Relaxed structures: TaV2Ge6

Films of TaV2Ge6 with (001) faces were cut to different thicknesses. Each has the bulk's composition, and bare surfaces. Indices refer to the conventional cell of the ordered crystal (C222). On the hexagonal axes of the simpler crystal in which V and Ta aren't told apart, (001) is of the type {0001}. The in-plane lattice was held at the bulk's, and all atoms relaxed.

The (001) surface of TaV2Ge6 (C222), 6.6 Å film, spin-polarized, relaxed in r2SCAN:
9
Lattice="4.8437 0.0025 0 -2.3983 4.2083 0 0 0 17.4855" pbc="T T F"
Ge 1.178 0.657 6.361
Ge 1.267 3.554 6.361
V -1.199 2.104 6.66
Ta 0 0 8.743
Ge 2.375 1.436 8.743
Ge 0.07 2.775 8.743
V 2.422 0.001 10.825
Ge -0.013 1.349 11.124
Ge 2.458 2.862 11.124

The (001) surface of TaV2Ge6 (C222), 6.6 Å film, spin-polarized, relaxed in PBEsol:
9
Lattice="4.8187 0.0002 0 -2.3878 4.1854 0 0 0 17.4855" pbc="T T F"
Ge 1.193 0.66 6.376
Ge 1.238 3.526 6.376
V -1.194 2.093 6.706
Ta 0 0 8.743
Ge 2.38 1.417 8.743
Ge 0.051 2.769 8.743
V 2.409 0 10.78
Ge -0.018 1.363 11.109
Ge 2.449 2.822 11.109

The (001) surface of TaV2Ge6 (C222), 13.2 Å film, spin-polarized, relaxed in r2SCAN:
18
Lattice="4.8437 0.0025 0 -2.3983 4.2083 0 0 0 24.0933" pbc="T T F"
Ge 1.141 0.644 6.306
Ge 1.305 3.567 6.306
V -1.199 2.104 6.646
Ge 2.367 1.382 8.691
Ge 0.078 2.829 8.691
Ta 0 0 8.764
V 2.422 0.001 10.922
Ge 0.001 1.444 10.973
Ge 2.444 2.766 10.973
Ge 1.254 0.717 13.12
Ge 1.192 3.494 13.12
V -1.199 2.104 13.172
Ta 0 0 15.329
Ge 2.418 1.47 15.403
Ge 0.027 2.741 15.403
V 2.422 0.001 17.447
Ge -0.006 1.31 17.787
Ge 2.451 2.901 17.787

The (001) surface of TaV2Ge6 (C222), 13.2 Å film, spin-polarized, relaxed in PBEsol:
18
Lattice="4.8187 0.0002 0 -2.3878 4.1854 0 0 0 24.0933" pbc="T T F"
Ge 1.156 0.642 6.344
Ge 1.275 3.544 6.344
V -1.194 2.093 6.694
Ge 2.365 1.376 8.698
Ge 0.065 2.81 8.698
Ta 0 0 8.765
V 2.409 0 10.931
Ge -0.006 1.432 10.976
Ge 2.437 2.754 10.976
Ge 1.246 0.704 13.117
Ge 1.184 3.481 13.117
V -1.194 2.093 13.163
Ta 0 0 15.328
Ge 2.408 1.449 15.395
Ge 0.023 2.736 15.395
V 2.409 0 17.399
Ge -0.015 1.322 17.749
Ge 2.446 2.864 17.749

The (001) surface of TaV2Ge6 (C222), 19.8 Å film, spin-polarized, relaxed in r2SCAN:
27
Lattice="4.8437 0.0025 0 -2.3983 4.2083 0 0 0 30.7011" pbc="T T F"
Ge 1.14 0.642 6.295
Ge 1.305 3.569 6.295
V -1.199 2.104 6.635
Ge 2.365 1.379 8.673
Ge 0.081 2.832 8.673
Ta 0 0 8.76
V 2.422 0.001 10.913
Ge -0.003 1.455 10.957
Ge 2.448 2.756 10.957
Ge 1.236 0.714 13.097
Ge 1.209 3.496 13.097
V -1.199 2.104 13.167
Ta 0 0 15.351
Ge 2.415 1.413 15.351
Ge 0.031 2.798 15.351
V 2.422 0.001 17.534
Ge 0.008 1.428 17.604
Ge 2.438 2.783 17.604
Ge 1.265 0.719 19.744
Ge 1.181 3.492 19.744
V -1.199 2.104 19.788
Ta 0 0 21.942
Ge 2.42 1.474 22.028
Ge 0.026 2.737 22.028
V 2.422 0.001 24.066
Ge -0.008 1.308 24.406
Ge 2.453 2.903 24.406

The (001) surface of TaV2Ge6 (C222), 19.8 Å film, spin-polarized, relaxed in PBEsol:
27
Lattice="4.8187 0.0002 0 -2.3878 4.1854 0 0 0 30.7011" pbc="T T F"
Ge 1.156 0.638 6.342
Ge 1.275 3.548 6.342
V -1.194 2.093 6.698
Ge 2.362 1.372 8.692
Ge 0.069 2.813 8.692
Ta 0 0 8.77
V 2.409 0 10.935
Ge -0.011 1.441 10.969
Ge 2.441 2.744 10.969
Ge 1.229 0.705 13.1
Ge 1.202 3.48 13.1
V -1.194 2.093 13.173
Ta 0 0 15.351
Ge 2.405 1.402 15.351
Ge 0.026 2.783 15.351
V 2.409 0 17.528
Ge 0.004 1.417 17.601
Ge 2.427 2.769 17.601
Ge 1.257 0.705 19.732
Ge 1.174 3.481 19.732
V -1.194 2.093 19.767
Ta 0 0 21.931
Ge 2.409 1.454 22.009
Ge 0.022 2.731 22.009
V 2.409 0 24.003
Ge -0.019 1.32 24.359
Ge 2.449 2.866 24.359
